Relaxed structures: GeC

In GeC, one Ge atom in 15 (site 1 of 3) was replaced by Al or Ga. All runs used one cell of 30 atoms, in which the atoms and the lattice relaxed.

GeC (C2), relaxed in PBE:
{"group": "C2", "cell": {"a": 4.188, "b": 20.88, "c": 2.72, "beta": 130.47}, "sites": [["C", "2a", 0, 0.7161, 0], ["C", "2b", 0, 0.3797, 0.5], ["C", "2b", 0, 0.7529, 0.5], ["Ge", "2a", 0, 0.3147, 0], ["Ge", "2a", 0, 0.9398, 0], ["Ge", "2b", 0, 0.1469, 0.5]]}

GeC (C2), relaxed in r2SCAN:
{"group": "C2", "cell": {"a": 4.169, "b": 20.223, "c": 2.729, "beta": 130.86}, "sites": [["C", "2a", 0, 0.7145, 0], ["C", "2b", 0, 0.3805, 0.5], ["C", "2b", 0, 0.7533, 0.5], ["Ge", "2a", 0, 0.316, 0], ["Ge", "2a", 0, 0.9409, 0], ["Ge", "2b", 0, 0.1448, 0.5]]}

Al substituting for Ge (site 1 of 3) in GeC (C2), 1 in 15, relaxed in PBE:
30
Lattice="-5.4413 3.2047 0 -2.7173 -6.4039 0 4.0793 1.5996 10.2274" pbc="T T T"
Ge -5.472 -3.211 1.167
Ge -2.738 -3.18 1.225
Ge -5.42 -0.02 1.225
Ge -2.687 0.012 1.167
Al 0 0 1.335
C -2.713 -4.761 2.438
C -5.432 -1.632 2.422
C -2.726 -1.567 2.422
C -0.004 -1.643 2.438
C -2.721 1.602 2.408
Ge -1.352 -4.803 3.775
Ge -4.079 -1.6 3.78
Ge -1.366 -1.601 3.775
Ge -4.076 1.598 3.771
Ge -1.366 1.607 3.771
C -4.08 -3.201 5.059
C -1.359 -3.202 5.059
C -4.078 0.001 5.059
C -1.36 0.001 5.053
C 1.36 -0.001 5.053
C -2.719 -3.204 5.829
C 0.002 -3.2 5.829
C -2.72 0.002 5.829
C 0 0 5.823
C -2.721 3.202 5.829
Ge -0.003 -4.804 7.262
Ge -2.715 -1.6 7.262
Ge 0.002 -1.598 7.259
Ge -2.721 1.602 7.261
Ge -0.002 1.598 7.259

Al substituting for Ge (site 1 of 3) in GeC (C2), 1 in 15, relaxed in r2SCAN:
30
Lattice="-5.4323 3.174 0 -2.7134 -6.3435 0 4.0729 1.5847 10.0567" pbc="T T T"
Ge -5.456 -3.179 1.144
Ge -2.69 0.009 1.144
Ge -2.734 -3.152 1.207
Ge -5.412 -0.017 1.207
Al 0 0 1.275
C -2.711 -4.724 2.391
C -5.425 -1.613 2.386
C -2.721 -1.557 2.386
C -0.003 -1.619 2.391
C -2.716 1.587 2.372
Ge -1.353 -4.759 3.701
Ge -4.073 -1.585 3.708
Ge -1.36 -1.585 3.701
Ge -4.071 1.584 3.696
Ge -1.361 1.59 3.696
C -4.074 -3.171 4.965
C -1.357 -3.172 4.965
C -4.072 0.002 4.965
C -1.357 0.001 4.96
C 1.357 -0.001 4.96
C -2.715 -3.174 5.749
C 0.002 -3.17 5.749
C -2.715 0.003 5.749
C 0 0 5.745
C -2.717 3.171 5.749
Ge 0.002 -1.584 7.148
Ge -2.716 1.587 7.148
Ge -0.002 1.584 7.148
Ge -0.005 -4.759 7.151
Ge -2.709 -1.584 7.151

Ga substituting for Ge (site 1 of 3) in GeC (C2), 1 in 15, relaxed in PBE:
30
Lattice="-5.4383 3.211 0 -2.7153 -6.4155 0 4.0768 1.6022 10.3046" pbc="T T T"
Ge -5.471 -3.219 1.2
Ge -2.73 -3.172 1.248
Ge -5.423 -0.033 1.248
Ge -2.682 0.015 1.2
Ga 0 0 1.35
C -2.719 1.605 2.437
C -2.713 -4.738 2.476
C -0.003 -1.677 2.476
C -5.432 -1.643 2.453
C -2.721 -1.561 2.453
Ge -1.35 -4.811 3.812
Ge -4.077 -1.602 3.81
Ge -1.366 -1.605 3.812
Ge -4.071 1.596 3.807
Ge -1.367 1.615 3.807
C -4.078 -3.204 5.093
C -1.358 -3.208 5.095
C -4.075 0 5.093
C -1.358 0.002 5.084
C 1.358 -0.002 5.084
C -2.717 -3.208 5.864
C 0.002 -3.208 5.864
C -2.718 0.002 5.862
C 0 0 5.856
C -2.721 3.209 5.862
Ge -0.001 -4.814 7.293
Ge -2.714 -1.602 7.293
Ge 0.001 -1.601 7.292
Ge -2.719 1.605 7.293
Ge -0.001 1.601 7.292

Ga substituting for Ge (site 1 of 3) in GeC (C2), 1 in 15, relaxed in r2SCAN:
30
Lattice="-5.4293 3.179 0 -2.7117 -6.3532 0 4.0705 1.5871 10.0838" pbc="T T T"
Ge -5.46 -3.186 1.159
Ge -2.726 -3.146 1.21
Ge -5.415 -0.028 1.21
Ge -2.681 0.012 1.159
Ga 0 0 1.28
C -2.709 -4.702 2.41
C -0.003 -1.651 2.41
C -5.424 -1.623 2.395
C -2.717 -1.551 2.395
C -2.715 1.59 2.381
Ge -1.35 -4.765 3.716
Ge -4.071 -1.587 3.717
Ge -1.361 -1.588 3.716
Ge -4.066 1.582 3.711
Ge -1.363 1.597 3.711
C -4.072 -3.173 4.978
C -1.356 -3.177 4.979
C -4.069 -0.001 4.978
C -1.355 0.003 4.97
C 1.355 -0.003 4.97
C -2.714 -3.177 5.763
C 0.002 -3.176 5.763
C -2.713 0.002 5.761
C 0 0 5.757
C -2.716 3.177 5.761
Ge -0.003 -4.767 7.16
Ge -2.709 -1.586 7.16
Ge 0.002 -1.586 7.157
Ge -2.715 1.59 7.156
Ge -0.002 1.586 7.157
